Relaxed structures: LaPtGe3

In LaPtGe3, one La atom in 5 was replaced by Nd or Hf. All runs used one cell of 25 atoms, in which the atoms and the lattice relaxed.

LaPtGe3 (I4mm), relaxed in PBEsol:
{"group": "I4mm", "cell": {"a": 4.494, "c": 9.835}, "sites": [["Ge", "2a", 0, 0, 0.5941], ["Ge", "4b", 0, 0.5, 0.2381], ["La", "2a", 0, 0, 0], ["Pt", "2a", 0, 0, 0.3459]]}

LaPtGe3 (I4mm), relaxed in HSE06:
{"group": "I4mm", "cell": {"a": 4.511, "c": 9.916}, "sites": [["Ge", "2a", 0, 0, 0.5932], ["Ge", "4b", 0, 0.5, 0.2383], ["La", "2a", 0, 0, 0.0013], ["Pt", "2a", 0, 0, 0.3451]]}

LaPtGe3 (I4mm), relaxed in HSE12s:
{"group": "I4mm", "cell": {"a": 4.508, "c": 9.904}, "sites": [["Ge", "2a", 0, 0, 0.5934], ["Ge", "4b", 0, 0.5, 0.2384], ["La", "2a", 0, 0, 0.001], ["Pt", "2a", 0, 0, 0.345]]}

Nd substituting for La in LaPtGe3 (I4mm), 1 in 5, spin-polarized, relaxed in PBEsol:
{"group": "I4", "cell": {"a": 10.025, "c": 9.851}, "sites": [["Ge", "2a", 0, 0, 0.4058], ["Ge", "4b", 0, 0.5, 0.2626], ["Ge", "8c", 0.0997, 0.1995, 0.7622], ["Ge", "8c", 0.0998, 0.7014, 0.9066], ["Ge", "8c", 0.0999, 0.1996, 0.2612], ["La", "8c", 0.1, 0.6998, 0.4997], ["Nd", "2a", 0, 0, 0.9997], ["Pt", "2a", 0, 0, 0.6531], ["Pt", "8c", 0.1001, 0.6995, 0.154]]}

Hf substituting for La in LaPtGe3 (I4mm), 1 in 5, relaxed in PBEsol:
25
Lattice="6.8191 2.2004 -4.7867 6.8992 2.2186 4.9042 2.2655 -6.695 -4.8397" pbc="T T T"
Ge 9.014 -2.23 -7.37
Ge 6.755 -4.49 -7.33
Pt 9.083 -4.469 -6.36
La 6.772 -2.24 -4.819
La 11.372 -2.246 -4.759
Ge 9.063 -4.455 -3.915
Ge 4.549 -4.419 -3.836
Ge 9.154 -0.109 -3.779
Ge 6.789 0.022 -2.598
Ge 6.818 -4.456 -2.457
Ge 4.46 -2.174 -2.479
Ge 9.043 -2.368 -2.36
Ge 11.402 -0.075 -2.43
Ge 9.143 2.217 -2.385
Pt 6.733 -2.188 -1.462
Pt 11.323 -2.34 -1.359
Pt 2.18 -2.178 -1.427
Pt 11.363 2.172 -1.404
La 4.644 0.006 0.029
La 9.07 -0.046 0.058
Hf 0.818 -0.058 0.19
Ge 6.871 -2.285 0.975
Ge 11.434 2.269 1.011
Ge 9.07 2.202 2.299
Ge 6.821 0.078 2.437

Hf substituting for La in LaPtGe3 (I4mm), 1 in 5, relaxed in r2SCAN:
25
Lattice="6.885 2.2115 -4.8002 6.9704 2.24 4.9292 2.2885 -6.7573 -4.8648" pbc="T T T"
Ge 6.819 -4.549 -7.366
Ge 9.087 -2.267 -7.404
Pt 9.176 -4.52 -6.404
La 6.831 -2.265 -4.848
La 11.492 -2.276 -4.771
Ge 4.589 -4.45 -3.854
Ge 9.152 -4.49 -3.931
Ge 9.254 -0.127 -3.791
Ge 13.816 -0.104 -3.817
Ge 6.855 0.023 -2.615
Ge 6.879 -4.494 -2.473
Ge 4.501 -2.19 -2.485
Ge 9.129 -2.39 -2.373
Ge 11.503 -0.081 -2.427
Ge 9.246 2.251 -2.372
Pt 6.801 -2.21 -1.483
Pt 11.429 -2.375 -1.369
Pt 2.197 -2.202 -1.443
Pt 11.476 2.187 -1.411
La 4.724 0.003 0.031
La 9.151 -0.056 0.064
Hf 0.887 -0.075 0.235
Ge 11.545 2.278 1.027
Ge 9.146 2.216 2.325
Ge 6.886 0.101 2.461

Hf substituting for La in LaPtGe3 (I4mm), 1 in 5, relaxed in HSE06:
25
Lattice="6.839 2.2118 -4.8163 6.9311 2.2317 4.952 2.2649 -6.7226 -4.8766" pbc="T T T"
Ge 6.772 -4.517 -7.389
Ge 9.027 -2.242 -7.414
Pt 9.108 -4.488 -6.405
La 11.41 -2.256 -4.765
La 6.785 -2.242 -4.84
Ge 9.089 -4.463 -3.939
Ge 4.561 -4.432 -3.875
Ge 9.181 -0.101 -3.817
Ge 6.808 0.025 -2.607
Ge 6.833 -4.472 -2.471
Ge 4.471 -2.178 -2.495
Ge 9.072 -2.361 -2.382
Ge 11.43 -0.069 -2.44
Ge 9.183 2.23 -2.385
Pt 6.757 -2.197 -1.481
Pt 11.354 -2.342 -1.365
Pt 2.177 -2.189 -1.448
Pt 11.399 2.186 -1.411
La 4.689 0.002 0.05
La 9.102 -0.041 0.089
Hf 0.832 -0.045 0.241
Ge 6.902 -2.312 0.976
Ge 11.483 2.281 1.021
Ge 9.095 2.215 2.344
Ge 6.846 0.084 2.464

Hf substituting for La in LaPtGe3 (I4mm), 1 in 5, relaxed in HSE12s:
25
Lattice="6.8378 2.2107 -4.8144 6.9242 2.2292 4.9413 2.2668 -6.7179 -4.8708" pbc="T T T"
Ge 6.776 -4.513 -7.385
Ge 9.024 -2.244 -7.411
Pt 9.11 -4.485 -6.399
La 11.403 -2.255 -4.769
La 6.784 -2.243 -4.843
Ge 9.087 -4.459 -3.935
Ge 4.559 -4.433 -3.873
Ge 9.178 -0.099 -3.817
Ge 6.805 0.025 -2.607
Ge 6.83 -4.469 -2.471
Ge 4.472 -2.181 -2.494
Ge 9.071 -2.359 -2.382
Ge 11.425 -0.066 -2.444
Ge 9.181 2.228 -2.387
Pt 6.757 -2.196 -1.486
Pt 11.352 -2.336 -1.373
Pt 2.182 -2.194 -1.449
Pt 11.395 2.186 -1.416
La 4.686 0.002 0.043
La 9.096 -0.04 0.08
Hf 0.823 -0.047 0.242
Ge 6.896 -2.31 0.972
Ge 11.472 2.276 1.015
Ge 9.084 2.213 2.345
Ge 6.842 0.093 2.464
